Relaxed structures: MnRh3Zn4

One point defect at a time was put into MnRh3Zn4: Mn vacancy; Mn-on-Zn antisite (next to 8 Rh and 6 Zn); Rh vacancy (8-fold site). The perfect cell has 32 atoms. Its lattice was held, and the atoms relaxed.

MnRh3Zn4 (P4/mmm), spin-polarized, relaxed in r2SCAN:
{"group": "P4/mmm", "cell": {"a": 3.062, "c": 11.564}, "sites": [["Mn", "1a", 0, 0, 0], ["Rh", "1b", 0, 0, 0.5], ["Rh", "2g", 0, 0, 0.2444], ["Zn", "2h", 0.5, 0.5, 0.1307], ["Zn", "2h", 0.5, 0.5, 0.3753]]}

MnRh3Zn4 (P4/mmm), spin-polarized, relaxed in PBEsol:
{"group": "P4/mmm", "cell": {"a": 3.016, "c": 11.53}, "sites": [["Mn", "1a", 0, 0, 0], ["Rh", "1b", 0, 0, 0.5], ["Rh", "2g", 0, 0, 0.2425], ["Zn", "2h", 0.5, 0.5, 0.1241], ["Zn", "2h", 0.5, 0.5, 0.3732]]}

MnRh3Zn4 (P4/mmm), spin-polarized, relaxed in r2SCAN+rVV10:
{"group": "P4/mmm", "cell": {"a": 3.048, "c": 11.522}, "sites": [["Mn", "1a", 0, 0, 0], ["Rh", "1b", 0, 0, 0.5], ["Rh", "2g", 0, 0, 0.2445], ["Zn", "2h", 0.5, 0.5, 0.13], ["Zn", "2h", 0.5, 0.5, 0.3751]]}

A neutral Mn vacancy in MnRh3Zn4 (P4/mmm), 32-atom cell, spin-polarized, relaxed in r2SCAN:
{"group": "I4/mmm", "cell": {"a": 6.123, "c": 23.128}, "sites": [["Mn", "2b", 0, 0, 0.5], ["Mn", "4c", 0, 0.5, 0], ["Rh", "4d", 0, 0.5, 0.25], ["Rh", "4e", 0, 0, 0.1277], ["Rh", "4e", 0, 0, 0.2495], ["Rh", "4e", 0, 0, 0.3819], ["Rh", "8g", 0, 0.5, 0.1205], ["Zn", "16m", 0.2368, 0.2368, 0.063], ["Zn", "16m", 0.2448, 0.2448, 0.3131]]}

A neutral Mn vacancy in MnRh3Zn4 (P4/mmm), 32-atom cell, spin-polarized, relaxed in PBEsol:
{"group": "I4/mmm", "cell": {"a": 6.031, "c": 23.061}, "sites": [["Mn", "2b", 0, 0, 0.5], ["Mn", "4c", 0, 0.5, 0], ["Rh", "4d", 0, 0.5, 0.25], ["Rh", "4e", 0, 0, 0.1264], ["Rh", "4e", 0, 0, 0.2488], ["Rh", "4e", 0, 0, 0.3831], ["Rh", "8g", 0, 0.5, 0.1194], ["Zn", "16m", 0.237, 0.237, 0.0601], ["Zn", "16m", 0.2443, 0.2443, 0.3139]]}

A neutral Mn vacancy in MnRh3Zn4 (P4/mmm), 32-atom cell, spin-polarized, relaxed in r2SCAN+rVV10:
{"group": "I4/mmm", "cell": {"a": 6.096, "c": 23.044}, "sites": [["Mn", "2b", 0, 0, 0.5], ["Mn", "4c", 0, 0.5, 0], ["Rh", "4d", 0, 0.5, 0.25], ["Rh", "4e", 0, 0, 0.1276], ["Rh", "4e", 0, 0, 0.2494], ["Rh", "4e", 0, 0, 0.3821], ["Rh", "8g", 0, 0.5, 0.1205], ["Zn", "16m", 0.2364, 0.2364, 0.0626], ["Zn", "16m", 0.2447, 0.2447, 0.3132]]}

A neutral Mn-on-Zn antisite (next to 8 Rh and 6 Zn) in MnRh3Zn4 (P4/mmm), 32-atom cell, spin-polarized, relaxed in r2SCAN:
{"group": "I4mm", "cell": {"a": 6.123, "c": 23.128}, "sites": [["Mn", "2a", 0, 0, 0.4379], ["Mn", "8c", 0.249, 0.249, 0.2498], ["Rh", "8c", 0.2482, 0.2482, 0.8719], ["Rh", "8c", 0.249, 0.249, 0.0003], ["Rh", "8c", 0.2491, 0.2491, 0.6279], ["Zn", "2a", 0, 0, 0.0636], ["Zn", "2a", 0, 0, 0.1843], ["Zn", "2a", 0, 0, 0.316], ["Zn", "2a", 0, 0, 0.562], ["Zn", "2a", 0, 0, 0.6852], ["Zn", "2a", 0, 0, 0.8138], ["Zn", "2a", 0, 0, 0.9377], ["Zn", "4b", 0, 0.5, 0.0627], ["Zn", "4b", 0, 0.5, 0.1847], ["Zn", "4b", 0, 0.5, 0.3149], ["Zn", "4b", 0, 0.5, 0.4376]]}

A neutral Mn-on-Zn antisite (next to 8 Rh and 6 Zn) in MnRh3Zn4 (P4/mmm), 32-atom cell, spin-polarized, relaxed in PBEsol:
{"group": "I4mm", "cell": {"a": 6.031, "c": 23.061}, "sites": [["Mn", "2a", 0, 0, 0.4372], ["Mn", "8c", 0.2496, 0.2496, 0.2498], ["Rh", "8c", 0.248, 0.248, 0.4995], ["Rh", "8c", 0.2494, 0.2494, 0.3719], ["Rh", "8c", 0.2496, 0.2496, 0.6286], ["Zn", "2a", 0, 0, 0.0639], ["Zn", "2a", 0, 0, 0.1876], ["Zn", "2a", 0, 0, 0.3124], ["Zn", "2a", 0, 0, 0.5633], ["Zn", "2a", 0, 0, 0.688], ["Zn", "2a", 0, 0, 0.8117], ["Zn", "2a", 0, 0, 0.937], ["Zn", "4b", 0, 0.5, 0.0635], ["Zn", "4b", 0, 0.5, 0.1879], ["Zn", "4b", 0, 0.5, 0.312], ["Zn", "4b", 0, 0.5, 0.4366]]}

A neutral Mn-on-Zn antisite (next to 8 Rh and 6 Zn) in MnRh3Zn4 (P4/mmm), 32-atom cell, spin-polarized, relaxed in r2SCAN+rVV10:
{"group": "I4mm", "cell": {"a": 6.096, "c": 23.044}, "sites": [["Mn", "2a", 0, 0, 0.4379], ["Mn", "8c", 0.2491, 0.2491, 0.2498], ["Rh", "8c", 0.2483, 0.2483, 0.872], ["Rh", "8c", 0.2491, 0.2491, 0.0003], ["Rh", "8c", 0.2491, 0.2491, 0.6279], ["Zn", "2a", 0, 0, 0.0636], ["Zn", "2a", 0, 0, 0.1846], ["Zn", "2a", 0, 0, 0.3156], ["Zn", "2a", 0, 0, 0.5621], ["Zn", "2a", 0, 0, 0.6855], ["Zn", "2a", 0, 0, 0.8135], ["Zn", "2a", 0, 0, 0.9377], ["Zn", "4b", 0, 0.5, 0.0628], ["Zn", "4b", 0, 0.5, 0.1851], ["Zn", "4b", 0, 0.5, 0.3146], ["Zn", "4b", 0, 0.5, 0.4375]]}

A neutral Rh vacancy (8-fold site) in MnRh3Zn4 (P4/mmm), 32-atom cell, spin-polarized, relaxed in r2SCAN:
{"group": "I4/mmm", "cell": {"a": 6.123, "c": 23.128}, "sites": [["Mn", "4d", 0, 0.5, 0.25], ["Mn", "4e", 0, 0, 0.2489], ["Rh", "2b", 0, 0, 0.5], ["Rh", "4c", 0, 0.5, 0], ["Rh", "4e", 0, 0, 0.1271], ["Rh", "4e", 0, 0, 0.3735], ["Rh", "8g", 0, 0.5, 0.1261], ["Zn", "16m", 0.2459, 0.2459, 0.0609], ["Zn", "16m", 0.248, 0.248, 0.3162]]}

A neutral Rh vacancy (8-fold site) in MnRh3Zn4 (P4/mmm), 32-atom cell, spin-polarized, relaxed in PBEsol:
{"group": "I4/mmm", "cell": {"a": 6.031, "c": 23.061}, "sites": [["Mn", "4d", 0, 0.5, 0.25], ["Mn", "4e", 0, 0, 0.2486], ["Rh", "2b", 0, 0, 0.5], ["Rh", "4c", 0, 0.5, 0], ["Rh", "4e", 0, 0, 0.1291], ["Rh", "4e", 0, 0, 0.3735], ["Rh", "8g", 0, 0.5, 0.1268], ["Zn", "16m", 0.244, 0.244, 0.0615], ["Zn", "16m", 0.2468, 0.2468, 0.313]]}

A neutral Rh vacancy (8-fold site) in MnRh3Zn4 (P4/mmm), 32-atom cell, spin-polarized, relaxed in r2SCAN+rVV10:
{"group": "I4/mmm", "cell": {"a": 6.096, "c": 23.044}, "sites": [["Mn", "4d", 0, 0.5, 0.25], ["Mn", "4e", 0, 0, 0.2487], ["Rh", "2b", 0, 0, 0.5], ["Rh", "4c", 0, 0.5, 0], ["Rh", "4e", 0, 0, 0.1272], ["Rh", "4e", 0, 0, 0.3738], ["Rh", "8g", 0, 0.5, 0.1261], ["Zn", "16m", 0.2452, 0.2452, 0.0608], ["Zn", "16m", 0.2476, 0.2476, 0.3159]]}
